Crystal record: Zr2PdAl (P4/mmm)

The starting structure is a calculated one from the Alexandria database (agm001148697).

The geometry is from r2SCAN (our DFT code, 500 eV cutoff) under symmetry constraints. Single-point runs followed with the hybrid HSE06 (our DFT code). Values from PBEsol (our DFT code) and the machine-learned potential MACE-MPA-0 follow a separate relaxation.

Computing times, on virtual CPUs of a shared AMD EPYC server
Method | k-points | One run
r2SCAN (our DFT code) | 13×13×5 | 32 s on 1 CPU
r2SCAN (VASP) | 13×13×5 | not given
PBEsol (our DFT code) | 13×13×5 | 24 s on 1 CPU
r2SCAN+D3(BJ) (our DFT code) | 13×13×5 | 19 s on 1 CPU
OFR2 (VASP) | 13×13×5 | not given
HSE06 (our DFT code) | 12×12×5 | 47 s on 4 CPUs
HSE12s (our DFT code) | 12×12×5 | 46 s on 4 CPUs
MACE-MPA-0 | n/a | under 1 s on 1 CPU
PBEsol+DMFT (w2dynamics) | 12×12×4 | not given
One run is the wall time to compute the 4-atom cell from scratch, at fixed geometry with those k-points, plus any analysis of its bands, orbitals and charges, which differs between methods. DMFT's k-points and times are for primitive cells, which can have fewer atoms, and one run covers its bands and all the iterations of its loop.

The Fermi velocity is from interpolated bands, which at times puts it 10 to 20% too low. HSE06 tends to make a metal's bands too wide and its moments too large, so a GGA is often nearer to measurement. The density of states is a broadened average over interpolated bands, and can be 20% or more from the value at the Fermi level itself.

The crystal is tetragonal, P4/mmm (No. 123), with a = 3.043 Å, c = 8.033 Å. Its sites are Al 1d (1/2, 1/2, 1/2); Zr 2g (0, 0, 0.245); Pd 1c (1/2, 1/2, 0).

Property | r2SCAN | HSE06 | PBEsol | MACE-MPA-0
Formation energy (eV/atom) | −0.562 | n/a | −0.559 | −0.517
Volume per atom (Å³) | 18.59 | n/a | 18.11 | 18.98
Bulk modulus (GPa) | n/a | n/a | 126 | 115
Density of states at E_F (states/eV per atom) | 0.70 | 0.57 | 0.67 | n/a
Shear modulus (GPa) | n/a | n/a | 56 | 35
Debye temperature from elasticity (K) | n/a | n/a | 354 | 282
Highest phonon at Γ (cm⁻¹) | n/a | n/a | 297 | 263
Mean Fermi velocity (10⁵ m/s) | 3.4 | 4.5 | 3.4 | n/a

It has no band gap in r2SCAN, and the states at the Fermi level are mainly Zr d. It has none in HSE06 or HSE12s either. With 18×18×7 k-points in place of 13×13×5, r2SCAN gives a mean Fermi velocity of 3.9 × 10⁵ m/s. The force field EAM has no result, as it relaxes the parent to another structure. Dynamical mean-field theory (PBEsol+DMFT in w2dynamics; U = 5.1 eV and J = 0.7 eV on Pd d) describes the paramagnet at 600 K. Such results depend on U and J. The paramagnet is a Fermi liquid. It has a mass enhancement of 1.0 and no large unscreened d moment.

At 0 K, PBEsol finds no imaginary vibration at the zone centre.